Crystal record: Mg3Cd4 (C2/m)

This crystal was derived from Mg3Al4 (C2/m; itself made from Al by substitution) by replacing Al by Cd.

LDA: plane-wave DFT, gave the structure
PET-OMat-S: machine-learned potential, relaxed for itself

Computing times, on virtual CPUs of a shared Intel Xeon (Granite Rapids) server
Method | k-points | One run
LDA | 13×13×4 | 4 min on 1 CPU
r2SCAN | 13×13×4 | 2.4 min on 1 CPU
PET-OMat-S | n/a | under 1 s on 1 CPU
One run is the wall time to compute the 7-atom cell from scratch, at fixed geometry with those k-points, plus any analysis of its bands, orbitals and charges, which differs between methods.

The density of states is a broadened average over interpolated bands, and can be 20% or more from the value at the Fermi level itself.

The crystal is monoclinic, C2/m (No. 12), with a = 9.573 Å, b = 3.204 Å, c = 9.180 Å, β = 93.9°. Its sites are Mg 4i (0.572, 0, 0.289), 2a (0, 0, 0); Cd 4i (0.286, 0, 0.145), 4i (0.143, 0, 0.569).

Property | Method and value
Formation energy (eV/atom) | LDA gives −0.076, PET-OMat-S gives −0.072
Volume per atom (Å³) | LDA gives 20.07, PET-OMat-S gives 22.12
Bulk modulus (GPa) | PET-OMat-S gives 41
Density of states within 0.4 eV of E_F (states/eV per atom) | LDA gives 0.36

It has no band gap in LDA.

At 0 K, PET-OMat-S finds no imaginary vibration in a supercell of 28 atoms.